Relaxed structures: Sc2InN3

In strained Sc2InN3, one In atom in 4 was replaced by Si, Ge or Pb. All runs used one cell of 24 atoms, in which the atoms and the lattice normal to the strained plane relaxed.

Sc2InN3 (P-3m1), under +3% of biaxial strain in the (0001) plane ({111} on the underlying cubic axes), relaxed in LDA:
{"group": "P-3m1", "cell": {"a": 3.287, "c": 7.567}, "sites": [["In", "1b", 0, 0, 0.5], ["N", "1a", 0, 0, 0], ["N", "2d", "1/3", "2/3", 0.3236], ["Sc", "2d", "1/3", "2/3", 0.834]]}

Si substituting for In in Sc2InN3 (P-3m1), under +3% of biaxial strain in the (0001) plane ({111} on the underlying cubic axes), 1 in 4, relaxed in LDA:
{"group": "P-3m1", "cell": {"a": 6.574, "c": 7.441}, "sites": [["In", "3f", 0, 0.5, 0.5], ["N", "1a", 0, 0, 0], ["N", "2d", "1/3", "2/3", 0.6708], ["N", "3e", 0, 0.5, 0], ["N", "6i", 0.1484, 0.2969, 0.342], ["Sc", "2d", "1/3", "2/3", 0.1591], ["Sc", "6i", 0.1644, 0.3289, 0.8317], ["Si", "1b", 0, 0, 0.5]]}

Ge substituting for In in Sc2InN3 (P-3m1), under +3% of biaxial strain in the (0001) plane ({111} on the underlying cubic axes), 1 in 4, spin-polarized, relaxed in LDA:
{"group": "P-3m1", "cell": {"a": 6.574, "c": 7.523}, "sites": [["Ge", "1b", 0, 0, 0.5], ["In", "3f", 0, 0.5, 0.5], ["N", "1a", 0, 0, 0], ["N", "2d", "1/3", "2/3", 0.6724], ["N", "3e", 0, 0.5, 0], ["N", "6i", 0.1587, 0.3174, 0.3301], ["Sc", "2d", "1/3", "2/3", 0.1624], ["Sc", "6i", 0.1657, 0.3314, 0.834]]}

Pb substituting for In in Sc2InN3 (P-3m1), under +3% of biaxial strain in the (0001) plane ({111} on the underlying cubic axes), 1 in 4, relaxed in LDA:
{"group": "P-3m1", "cell": {"a": 6.574, "c": 7.686}, "sites": [["In", "3f", 0, 0.5, 0.5], ["N", "1a", 0, 0, 0], ["N", "2d", "1/3", "2/3", 0.6728], ["N", "3e", 0, 0.5, 0], ["N", "6i", 0.1699, 0.3399, 0.3154], ["Pb", "1b", 0, 0, 0.5], ["Sc", "2d", "1/3", "2/3", 0.1636], ["Sc", "6i", 0.1673, 0.3345, 0.8374]]}
